Relaxed structures: Tl2TaNbO6

A uniaxial stress strained Tl2TaNbO6 along [110]. Positive strain is tensile. The atoms and the rest of the lattice relaxed, so that the only stress is the imposed one.

Tl2TaNbO6 (P4/mmm), +1% uniaxial strain along [110], relaxed in PBEsol (VASP):
{"group": "Cmmm", "cell": {"a": 5.683, "b": 5.764, "c": 8.058}, "sites": [["Nb", "2a", 0, 0, 0], ["O", "4e", 0.25, 0.25, 0], ["O", "4f", 0.25, 0.25, 0.5], ["O", "4k", 0, 0, 0.2498], ["Ta", "2d", 0, 0, 0.5], ["Tl", "4l", 0, 0.5, 0.2485]]}

Tl2TaNbO6 (P4/mmm), +2% uniaxial strain along [110], relaxed in PBEsol (VASP):
{"group": "Cmmm", "cell": {"a": 5.659, "b": 5.821, "c": 8.045}, "sites": [["Nb", "2a", 0, 0, 0], ["O", "4e", 0.25, 0.25, 0], ["O", "4f", 0.25, 0.25, 0.5], ["O", "4k", 0, 0, 0.2498], ["Ta", "2d", 0, 0, 0.5], ["Tl", "4l", 0, 0.5, 0.2484]]}

Tl2TaNbO6 (P4/mmm), +3% uniaxial strain along [110], relaxed in PBEsol (VASP):
{"group": "Cmmm", "cell": {"a": 5.637, "b": 5.878, "c": 8.033}, "sites": [["Nb", "2a", 0, 0, 0], ["O", "4e", 0.25, 0.25, 0], ["O", "4f", 0.25, 0.25, 0.5], ["O", "4k", 0, 0, 0.2498], ["Ta", "2d", 0, 0, 0.5], ["Tl", "4l", 0, 0.5, 0.2484]]}

Tl2TaNbO6 (P4/mmm), +3% uniaxial strain along [110], other dimensions held, relaxed in PBEsol (VASP):
{"group": "Cmmm", "cell": {"a": 5.707, "b": 5.878, "c": 8.071}, "sites": [["Nb", "2a", 0, 0, 0], ["O", "4e", 0.25, 0.25, 0], ["O", "4f", 0.25, 0.25, 0.5], ["O", "4k", 0, 0, 0.2498], ["Ta", "2d", 0, 0, 0.5], ["Tl", "4l", 0, 0.5, 0.2485]]}
